Relaxed structures: Mg2Zn3O5

In Mg2Zn3O5, every Mg atom was replaced by Cu, Cd or Sn. Each began in the structure of Mg2Zn3O5, and the atoms and the lattice relaxed within its symmetry.

Mg2Zn3O5 (Imm2), relaxed in AM05 (SIESTA):
{"group": "Imm2", "cell": {"a": 3.244, "b": 16.149, "c": 4.577}, "sites": [["Mg", "4d", 0, 0.1989, 0.0058], ["O", "2b", 0, 0.5, 0.7454], ["O", "4d", 0, 0.1, 0.7475], ["O", "4d", 0, 0.2994, 0.7534], ["Zn", "2a", 0, 0, 0.9953], ["Zn", "4d", 0, 0.4004, 0.9979]]}

Cu2Zn3O5 (Imm2), spin-polarized, relaxed in r2SCAN (VASP):
{"group": "Imm2", "cell": {"a": 3.216, "b": 16.034, "c": 4.523}, "sites": [["Cu", "4d", 0, 0.1999, 0.9916], ["O", "2b", 0, 0.5, 0.2496], ["O", "4d", 0, 0.1005, 0.2521], ["O", "4d", 0, 0.2982, 0.2547], ["Zn", "2a", 0, 0, 0.0019], ["Zn", "4d", 0, 0.3987, 0.0008]]}

Cu2Zn3O5 (Imm2), spin-polarized, relaxed in PBEsol (VASP) (doubtful):
{"group": "Imm2", "cell": {"a": 3.217, "b": 15.953, "c": 4.508}, "sites": [["Cu", "4d", 0, 0.201, 0.9884], ["O", "2b", 0, 0.5, 0.2503], ["O", "4d", 0, 0.1011, 0.2524], ["O", "4d", 0, 0.2976, 0.2571], ["Zn", "2a", 0, 0, 0.0029], ["Zn", "4d", 0, 0.3984, 0.0005]]}

Cu2Zn3O5 (Imm2), spin-polarized, relaxed in AM05 (SIESTA) (doubtful):
{"group": "Imm2", "cell": {"a": 3.234, "b": 16.02, "c": 4.48}, "sites": [["Cu", "4d", 0, 0.2014, 0.9893], ["O", "2b", 0, 0.5, 0.2503], ["O", "4d", 0, 0.1009, 0.2521], ["O", "4d", 0, 0.2981, 0.2576], ["Zn", "2a", 0, 0, 0.0024], ["Zn", "4d", 0, 0.3987, 0.9996]]}

Cd2Zn3O5 (Imm2), relaxed in r2SCAN (VASP):
{"group": "Imm2", "cell": {"a": 3.345, "b": 17.278, "c": 4.66}, "sites": [["Cd", "4d", 0, 0.1946, 0.0138], ["O", "2b", 0, 0.5, 0.2661], ["O", "4d", 0, 0.0884, 0.2701], ["O", "4d", 0, 0.3101, 0.2065], ["Zn", "2a", 0, 0, 0.0002], ["Zn", "4d", 0, 0.4092, 0.0016]]}

Cd2Zn3O5 (Imm2), relaxed in AM05 (SIESTA):
{"group": "Imm2", "cell": {"a": 3.362, "b": 17.274, "c": 4.626}, "sites": [["Cd", "4d", 0, 0.3054, 0.0129], ["O", "2a", 0, 0, 0.2668], ["O", "4d", 0, 0.19, 0.2078], ["O", "4d", 0, 0.4115, 0.2706], ["Zn", "2b", 0, 0.5, 0.9989], ["Zn", "4d", 0, 0.0907, 0.0008]]}

Sn2Zn3O5 (Imm2), relaxed in r2SCAN (VASP):
{"group": "Imm2", "cell": {"a": 3.255, "b": 21.106, "c": 4.512}, "sites": [["O", "2a", 0, 0, 0.2357], ["O", "4d", 0, 0.1462, 0.2654], ["O", "4d", 0, 0.4217, 0.2327], ["Sn", "4d", 0, 0.3272, 0.0301], ["Zn", "2b", 0, 0.5, 0.9829], ["Zn", "4d", 0, 0.0764, 0.9874]]}

Sn2Zn3O5 (Imm2), relaxed in PBEsol (VASP):
{"group": "Imm2", "cell": {"a": 3.253, "b": 20.697, "c": 4.485}, "sites": [["O", "2b", 0, 0.5, 0.2358], ["O", "4d", 0, 0.0799, 0.2329], ["O", "4d", 0, 0.3497, 0.2617], ["Sn", "4d", 0, 0.1766, 0.0324], ["Zn", "2a", 0, 0, 0.9836], ["Zn", "4d", 0, 0.4219, 0.9883]]}

Sn2Zn3O5 (Imm2), relaxed in AM05 (SIESTA):
{"group": "Imm2", "cell": {"a": 3.299, "b": 21.161, "c": 4.383}, "sites": [["O", "2a", 0, 0, 0.7597], ["O", "4d", 0, 0.1517, 0.7524], ["O", "4d", 0, 0.4214, 0.7643], ["Sn", "4d", 0, 0.3243, 0.963], ["Zn", "2b", 0, 0.5, 0.0131], ["Zn", "4d", 0, 0.0768, 0.0089]]}

Cd2Zn3O5 (Imm2), held on the lattice of Mg2Zn3O5, relaxed in r2SCAN (VASP):
{"group": "Imm2", "cell": {"a": 3.229, "b": 16.088, "c": 4.558}, "sites": [["Cd", "4d", 0, 0.194, 0.9881], ["O", "2b", 0, 0.5, 0.725], ["O", "4d", 0, 0.087, 0.7237], ["O", "4d", 0, 0.3111, 0.7913], ["Zn", "2a", 0, 0, 0.0083], ["Zn", "4d", 0, 0.411, 0.0052]]}

Cd2Zn3O5 (Imm2), held on the lattice of Mg2Zn3O5, relaxed in PBEsol (VASP):
{"group": "Imm2", "cell": {"a": 3.233, "b": 16.086, "c": 4.56}, "sites": [["Cd", "4d", 0, 0.3056, 0.9874], ["O", "2a", 0, 0, 0.7265], ["O", "4d", 0, 0.1888, 0.7888], ["O", "4d", 0, 0.4128, 0.7246], ["Zn", "2b", 0, 0.5, 0.0098], ["Zn", "4d", 0, 0.0894, 0.0061]]}

Cd2Zn3O5 (Imm2), held on the lattice of Mg2Zn3O5, relaxed in AM05 (SIESTA):
{"group": "Imm2", "cell": {"a": 3.244, "b": 16.144, "c": 4.577}, "sites": [["Cd", "4d", 0, 0.1936, 0.0106], ["O", "2b", 0, 0.5, 0.2736], ["O", "4d", 0, 0.0871, 0.2761], ["O", "4d", 0, 0.3104, 0.2102], ["Zn", "2a", 0, 0, 0.9913], ["Zn", "4d", 0, 0.4104, 0.9957]]}
